Relaxed structures: Ba2SiO4

In Ba2SiO4, one Si atom in 8 was replaced by B or Ge. All runs used one cell of 56 atoms, in which the atoms and the lattice relaxed.

B substituting for Si in Ba2SiO4 (P21/m), 1 in 8, spin-polarized, relaxed in HSE06:
56
Lattice="-3.8584 5.7296 -7.6077 3.8584 5.7296 7.6077 7.766 0 -7.3649" pbc="T T T"
O 3.03 5.599 -13.004
Ba 4.36 4.297 -10.992
O 5.117 7.216 -9.908
O 2.814 5.855 -9.54
Si 3.694 7.163 -9.102
Ba 0.765 7.048 -7.688
Ba 6.555 1.461 -7.578
Ba 6.555 7.134 -7.578
O 0.04 4.297 -7.472
O 3.906 7.095 -7.486
O 5.75 10.027 -7.416
Ba 3.238 4.297 -7.282
O 5.859 4.297 -7.316
Si 0.21 4.297 -5.846
Si 5.98 10.027 -5.804
Si 6.07 4.297 -5.696
O 0.998 8.811 -5.589
O 1.098 2.988 -5.43
O 1.098 5.606 -5.43
O 6.888 8.725 -5.396
O 6.974 2.995 -5.299
O 6.974 5.6 -5.299
O -1.238 4.297 -5.096
O 4.567 10.027 -4.974
O 4.635 4.297 -4.911
Ba -0.501 7.265 -4.102
Ba 5.338 1.445 -3.927
Ba 5.338 7.15 -3.927
Ba 2.341 10.027 -3.555
Ba 2.398 4.297 -3.42
Ba 8.327 4.297 -3.243
O 3.173 1.493 -2.423
O 3.173 7.101 -2.423
O 8.975 7.108 -2.3
O 0.827 2.745 -1.974
O 0.827 5.85 -1.974
O 0.875 8.46 -2.042
O 6.636 2.735 -1.865
O 6.636 5.86 -1.865
O 6.672 8.469 -1.932
Si 1.75 1.451 -1.615
Si 1.75 7.143 -1.615
Si 7.552 7.161 -1.495
Ba 4.623 7.276 -0.08
O 1.993 1.42 0.001
O 1.993 7.175 0.001
O 7.765 7.229 0.122
Ba 1.216 10.027 0.17
Ba 1.235 4.297 0.311
O 3.91 4.297 0.294
Ba 6.901 4.297 0.349
B 4.06 4.297 1.82
O 4.857 5.513 2.018
O 2.781 4.297 2.535
Ba 3.357 7.059 3.505
O 4.734 5.864 5.566

B substituting for Si in Ba2SiO4 (P21/m), 1 in 8, spin-polarized, relaxed in PBEsol:
56
Lattice="-3.703 5.6771 -7.4095 3.703 5.6771 7.4095 7.7779 0 -7.3379" pbc="T T T"
O 3.234 5.564 -12.786
Ba 4.513 4.258 -10.766
O 5.183 7.12 -9.801
O 2.86 5.784 -9.401
Si 3.757 7.096 -8.975
Ba 0.878 7.045 -7.558
Ba 6.622 1.466 -7.531
Ba 6.622 7.05 -7.531
O 0.108 4.258 -7.399
O 5.791 9.935 -7.411
O 5.878 4.258 -7.315
O 3.973 7.049 -7.345
Ba 3.249 4.258 -7.185
Si 0.303 4.258 -5.767
Si 6.02 9.935 -5.786
Si 6.106 4.258 -5.685
O 1.206 2.944 -5.356
O 1.206 5.572 -5.356
O 6.937 8.628 -5.377
O 1.11 8.718 -5.43
O 7.016 2.948 -5.288
O 7.016 5.567 -5.288
O -1.133 4.258 -4.971
O 4.668 4.258 -4.879
O 4.606 9.935 -4.937
Ba -0.491 7.162 -4.072
Ba 5.287 1.428 -4
Ba 5.287 7.088 -4
Ba 2.467 4.258 -3.355
Ba 2.436 9.935 -3.421
Ba 8.321 4.258 -3.24
O 3.152 1.449 -2.437
O 3.152 7.066 -2.437
O 8.886 7.073 -2.391
O 0.808 2.74 -1.997
O 0.808 5.776 -1.997
O 0.827 8.398 -2.027
O 6.563 8.409 -1.991
O 6.548 2.73 -1.95
O 6.548 5.786 -1.95
Si 1.723 1.435 -1.618
Si 1.723 7.081 -1.618
Si 7.46 7.097 -1.566
Ba 4.581 7.148 -0.148
O 1.958 1.424 0.013
O 1.958 7.092 0.013
O 7.676 7.144 0.064
O 3.882 4.258 0.222
Ba 6.796 4.258 0.246
Ba 1.149 9.935 0.157
Ba 1.25 4.258 0.277
B 4.011 4.258 1.716
O 4.813 5.474 1.98
O 2.733 4.258 2.466
Ba 3.212 7.031 3.338
O 4.53 5.794 5.382

B substituting for Si in Ba2SiO4 (P21/m), 1 in 8, spin-polarized, relaxed in r2SCAN:
56
Lattice="-3.6994 5.7383 -7.4231 3.6994 5.7383 7.4231 7.8565 0 -7.3944" pbc="T T T"
O 3.298 5.608 -12.842
Ba 4.611 4.304 -10.796
O 5.232 7.199 -9.844
O 2.925 5.861 -9.444
Si 3.812 7.171 -9.023
Ba 6.703 1.474 -7.581
Ba 0.93 7.091 -7.593
Ba 6.703 7.133 -7.581
O 0.145 4.304 -7.408
O 4.029 7.124 -7.399
O 5.86 10.042 -7.442
O 5.95 4.304 -7.348
Ba 3.296 4.304 -7.223
Si 0.335 4.304 -5.78
Si 6.089 10.042 -5.822
Si 6.17 4.304 -5.723
O 1.133 8.823 -5.488
O 1.229 2.993 -5.374
O 1.229 5.614 -5.374
O 6.998 8.738 -5.419
O 7.072 2.997 -5.33
O 7.072 5.611 -5.33
O -1.099 4.304 -4.996
O 4.679 10.042 -4.98
O 4.738 4.304 -4.924
Ba 5.318 1.44 -4.056
Ba 5.318 7.168 -4.056
Ba -0.501 7.257 -4.122
Ba 2.51 4.304 -3.351
Ba 2.469 10.042 -3.428
Ba 8.402 4.304 -3.253
O 3.157 1.457 -2.45
O 3.157 7.15 -2.45
O 8.931 7.147 -2.421
O 6.603 2.739 -1.977
O 0.83 2.752 -2.001
O 0.83 5.855 -2.001
O 6.603 5.868 -1.977
O 0.846 8.472 -2.036
O 6.625 8.485 -2.021
Si 1.736 1.449 -1.63
Si 1.736 7.159 -1.63
Si 7.512 7.174 -1.6
Ba 4.629 7.254 -0.17
O 1.977 1.437 -0.006
O 1.977 7.17 -0.006
O 7.728 7.222 0.024
O 3.89 4.304 0.2
Ba 6.83 4.304 0.224
Ba 1.149 10.042 0.154
Ba 1.219 4.304 0.274
B 4.03 4.304 1.716
O 4.832 5.522 1.935
O 2.754 4.304 2.449
Ba 3.199 7.089 3.301
O 4.546 5.873 5.387

Ge substituting for Si in Ba2SiO4 (P21/m), 1 in 8, relaxed in HSE06:
56
Lattice="-3.8945 5.7437 -7.6649 3.8945 5.7437 7.6649 7.8189 0 -7.4109" pbc="T T T"
O 3.065 5.614 -13.032
Ba 4.402 4.308 -11.009
O 5.152 7.147 -9.965
O 2.816 5.866 -9.563
Si 3.725 7.167 -9.164
Ba 0.739 7.139 -7.748
Ba 6.582 1.425 -7.603
Ba 6.582 7.191 -7.603
O -0.009 4.308 -7.514
O 3.946 7.173 -7.548
O 5.841 4.308 -7.407
O 5.847 10.052 -7.391
Ba 3.197 4.308 -7.332
Si 0.206 4.308 -5.895
Si 6.046 4.308 -5.788
Si 6.063 10.052 -5.773
O 1.104 3.005 -5.489
O 1.104 5.611 -5.489
O 1.172 8.666 -5.507
O 6.937 2.999 -5.38
O 6.937 5.617 -5.38
O 6.959 8.745 -5.367
O -1.224 4.308 -5.096
O 4.618 4.308 -4.987
O 4.634 10.052 -4.974
Ba -0.471 7.156 -4.043
Ba 5.378 1.429 -3.927
Ba 5.378 7.187 -3.927
Ba 2.457 4.308 -3.465
Ba 2.451 10.052 -3.474
Ba 8.258 4.308 -3.358
O 3.19 1.406 -2.429
O 3.19 7.209 -2.429
O 9.047 7.212 -2.3
O 0.874 2.737 -2.035
O 0.874 5.878 -2.035
O 0.856 8.49 -2.031
O 6.725 2.73 -1.908
O 6.725 5.886 -1.908
O 6.71 8.494 -1.898
Si 1.764 1.425 -1.624
Si 1.764 7.191 -1.624
Si 7.619 7.193 -1.499
Ba 4.633 7.221 -0.083
O 1.979 1.424 -0.008
O 3.857 4.308 -0.018
O 1.979 7.192 -0.008
O 7.84 7.186 0.117
Ba 1.191 4.308 0.171
Ba 1.236 10.052 0.203
Ba 7.105 4.308 0.317
Ge 4.081 4.308 1.72
O 5.067 5.693 2.158
O 2.557 4.308 2.589
Ba 3.423 7.203 3.622
O 4.75 5.869 5.634

Ge substituting for Si in Ba2SiO4 (P21/m), 1 in 8, relaxed in PBEsol:
56
Lattice="-3.7088 5.707 -7.3966 3.7088 5.707 7.3966 7.8531 0 -7.3578" pbc="T T T"
O 3.31 5.593 -12.735
Ba 4.601 4.28 -10.713
O 5.245 7.113 -9.81
O 2.904 5.814 -9.382
Si 3.818 7.123 -8.985
Ba 0.913 7.089 -7.571
Ba 6.681 1.413 -7.534
Ba 6.681 7.147 -7.534
O 0.118 4.28 -7.38
O 5.883 4.28 -7.384
O 4.045 7.128 -7.356
O 5.891 9.987 -7.371
Ba 3.243 4.28 -7.187
Si 6.097 4.28 -5.753
Si 0.338 4.28 -5.748
Si 6.113 9.987 -5.741
O 6.999 2.966 -5.351
O 6.999 5.595 -5.351
O 1.308 8.597 -5.376
O 1.244 2.97 -5.347
O 1.244 5.59 -5.347
O 7.019 8.675 -5.339
O -1.094 4.28 -4.93
O 4.672 4.28 -4.925
O 4.684 9.987 -4.919
Ba 5.321 1.421 -4.013
Ba -0.451 7.113 -4.02
Ba 5.321 7.139 -4.013
Ba 2.556 4.28 -3.311
Ba 8.276 4.28 -3.326
Ba 2.534 9.987 -3.346
O 3.172 1.407 -2.433
O 3.172 7.154 -2.433
O 8.954 7.154 -2.413
O 0.842 2.732 -2.007
O 6.618 2.727 -1.992
O 0.842 5.828 -2.007
O 6.618 5.834 -1.992
O 0.835 8.451 -2.009
O 6.613 8.453 -1.985
Si 1.747 1.418 -1.604
Si 1.747 7.143 -1.604
Si 7.527 7.144 -1.588
O 3.784 4.28 -0.17
Ba 4.622 7.178 -0.174
O 1.971 1.414 0.025
O 1.971 7.146 0.025
O 7.754 7.139 0.041
Ba 1.12 4.28 0.159
Ba 6.964 4.28 0.192
Ba 1.178 9.987 0.187
Ge 4.014 4.28 1.584
O 5.016 5.67 2.02
O 2.495 4.28 2.489
Ba 3.257 7.155 3.376
O 4.544 5.816 5.388

Ge substituting for Si in Ba2SiO4 (P21/m), 1 in 8, relaxed in r2SCAN:
56
Lattice="-3.696 5.7698 -7.4127 3.696 5.7698 7.4127 7.9251 0 -7.4236" pbc="T T T"
O 3.376 5.637 -12.805
Ba 4.69 4.327 -10.754
O 5.292 7.193 -9.862
O 2.964 5.895 -9.438
Si 3.869 7.202 -9.043
Ba 6.76 1.429 -7.591
Ba 0.962 7.171 -7.602
Ba 6.76 7.225 -7.591
O 0.151 4.327 -7.402
O 5.947 4.327 -7.429
O 4.093 7.207 -7.42
O 5.955 10.097 -7.416
Ba 3.278 4.327 -7.238
Si 0.37 4.327 -5.775
Si 6.159 4.327 -5.803
Si 6.174 10.097 -5.792
O 1.267 3.02 -5.377
O 7.054 3.016 -5.405
O 1.267 5.635 -5.377
O 7.054 5.639 -5.405
O 1.332 8.709 -5.399
O 7.072 8.788 -5.393
O -1.057 4.327 -4.962
O 4.739 4.327 -4.981
O 4.75 10.097 -4.976
Ba 5.342 1.438 -4.081
Ba -0.458 7.189 -4.062
Ba 5.342 7.216 -4.081
Ba 8.356 4.327 -3.35
Ba 2.605 4.327 -3.31
Ba 2.586 10.097 -3.34
O 3.178 1.426 -2.442
O 3.178 7.228 -2.442
O 8.988 7.231 -2.449
O 0.859 2.746 -2.02
O 6.665 2.74 -2.031
O 0.859 5.909 -2.02
O 6.665 5.915 -2.031
O 0.854 8.526 -2.02
O 6.66 8.529 -2.025
Si 1.757 1.435 -1.619
Si 1.757 7.22 -1.619
Si 7.565 7.222 -1.63
O 3.814 4.327 -0.168
Ba 4.658 7.253 -0.189
O 1.978 1.433 0.005
O 1.978 7.222 0.005
O 7.789 7.218 -0.007
Ba 1.116 4.327 0.151
Ba 6.986 4.327 0.157
Ba 1.17 10.097 0.178
Ge 4.038 4.327 1.581
O 5.028 5.716 2.014
O 2.522 4.327 2.477
Ba 3.238 7.235 3.351
O 4.55 5.898 5.393
